Relaxed structures: In3AlGa2S3Se3

In a sheet of In3AlGa2S3Se3, one Se atom in 9 was replaced by As, Te or Bi. All runs used one cell of 36 atoms, in which the atoms and the in-plane lattice relaxed.

A sheet of In3AlGa2S3Se3, relaxed in PBEsol:
36
Lattice="0.0001 11.3097 0 -9.7945 -5.6548 0 0 0 18.0188" pbc="T T F"
Se -8.689 -3.74 6.509
Se -5.476 -1.885 6.509
Se -8.689 -0.03 6.509
Se -2.159 -0.03 6.509
Se -5.424 1.915 6.509
Se -8.74 3.77 6.509
Se -2.211 3.77 6.509
Se -5.424 5.625 6.509
Se -2.159 7.569 6.509
In -4.353 0 7.872
In -7.618 1.885 7.872
In -1.088 1.885 7.872
In -7.618 5.655 7.872
In -1.088 5.655 7.872
In -4.353 7.54 7.872
In -7.618 -1.885 8.001
In -4.353 3.77 8.001
In -1.088 9.425 8.001
Ga -4.353 0 10.485
Ga -7.618 1.885 10.485
Ga -1.088 1.885 10.485
Ga -7.618 5.655 10.485
Ga -1.088 5.655 10.485
Ga -4.353 7.54 10.485
Al -7.618 -1.885 10.65
Al -4.353 3.77 10.65
Al -1.088 9.425 10.65
S -8.707 -3.772 11.526
S -5.439 -1.885 11.526
S -8.707 0.002 11.526
S -2.178 0.002 11.526
S -5.442 1.883 11.526
S -8.704 3.77 11.526
S -2.175 3.77 11.526
S -5.442 5.657 11.526
S -2.177 7.538 11.526

As substituting for Se in a sheet of In3AlGa2S3Se3, 1 in 9, relaxed in PBEsol:
36
Lattice="0.0001 11.2317 0 -9.7269 -5.6158 0 0 0 18.0188" pbc="T T F"
As -5.469 -1.872 6.278
Se -8.626 -3.706 6.503
Se -8.626 -0.038 6.503
Se -2.153 -0.021 6.502
Se -5.376 1.908 6.503
Se -8.686 3.744 6.492
Se -2.19 3.744 6.503
Se -5.376 5.579 6.503
Se -2.153 7.509 6.502
In -4.388 -0.102 7.85
In -4.388 7.59 7.85
In -7.562 1.874 7.88
In -1.081 1.875 7.902
In -7.562 5.614 7.88
In -1.081 5.613 7.902
In -7.459 -1.872 7.997
In -4.308 3.744 8.03
In -1.088 9.36 8.004
Ga -4.325 -0.002 10.468
Ga -7.562 1.873 10.494
Ga -1.077 1.869 10.51
Ga -7.562 5.615 10.494
Ga -1.077 5.619 10.51
Ga -4.325 7.49 10.468
Al -7.56 -1.872 10.644
Al -4.323 3.744 10.675
Al -1.081 9.36 10.656
S -8.643 -3.75 11.545
S -5.398 -1.872 11.545
S -8.643 0.006 11.545
S -2.162 0.002 11.541
S -5.408 1.867 11.544
S -8.64 3.744 11.538
S -5.408 5.621 11.544
S -2.162 7.486 11.541
S -2.153 3.744 11.556

Te substituting for Se in a sheet of In3AlGa2S3Se3, 1 in 9, relaxed in PBEsol:
36
Lattice="0.0001 11.3536 0 -9.8325 -5.6767 0 0 0 18.0188" pbc="T T F"
Te -5.5 -1.892 6.205
Se -8.748 -3.767 6.534
Se -8.748 -0.018 6.534
Se -2.147 -0.015 6.533
Se -5.444 1.949 6.534
Se -8.775 3.785 6.52
Se -2.218 3.785 6.532
Se -5.444 5.62 6.534
Se -2.147 7.584 6.533
In -4.367 0.007 7.856
In -7.649 1.896 7.878
In -1.099 1.9 7.902
In -7.649 5.673 7.878
In -1.099 5.669 7.902
In -4.367 7.562 7.856
In -7.648 -1.892 7.984
In -4.358 3.785 8.031
In -1.089 9.461 8.009
Ga -4.372 -0.005 10.476
Ga -7.649 1.896 10.491
Ga -1.096 1.9 10.51
Ga -7.649 5.674 10.491
Ga -1.096 5.669 10.51
Ga -4.372 7.574 10.476
Al -7.64 -1.892 10.639
Al -4.364 3.785 10.673
Al -1.09 9.461 10.655
S -8.734 -3.78 11.519
S -5.46 -1.892 11.516
S -8.734 -0.005 11.519
S -2.192 -0.002 11.521
S -5.462 1.885 11.52
S -8.74 3.785 11.532
S -5.462 5.684 11.52
S -2.192 7.571 11.521
S -2.185 3.785 11.557

Bi substituting for Se in a sheet of In3AlGa2S3Se3, 1 in 9, relaxed in PBEsol:
36
Lattice="0.0001 11.2721 0 -9.7673 -5.6359 0 0 0 18.0188" pbc="T T F"
Bi -5.494 -1.879 5.89
Se -8.668 -3.72 6.534
Se -8.668 -0.037 6.534
Se -2.165 -0.016 6.532
Se -5.395 1.919 6.533
Se -8.724 3.757 6.499
Se -2.196 3.757 6.516
Se -5.395 5.596 6.533
Se -2.165 7.53 6.532
In -4.408 -0.103 7.869
In -7.597 1.89 7.882
In -1.091 1.886 7.912
In -7.597 5.625 7.882
In -1.091 5.628 7.912
In -4.408 7.618 7.869
In -7.482 -1.879 8.003
In -4.313 3.757 8.041
In -1.087 9.393 8.006
Ga -4.347 -0.011 10.489
Ga -7.597 1.884 10.496
Ga -1.086 1.885 10.52
Ga -7.597 5.631 10.496
Ga -1.086 5.629 10.52
Ga -4.347 7.526 10.489
Al -7.579 -1.879 10.656
Al -4.333 3.757 10.685
Al -1.081 9.393 10.656
S -8.675 -3.76 11.537
S -8.675 0.003 11.537
S -2.172 -0.001 11.538
S -5.43 1.873 11.539
S -8.679 3.757 11.545
S -5.43 5.642 11.539
S -2.172 7.515 11.538
S -5.42 -1.879 11.569
S -2.164 3.757 11.578
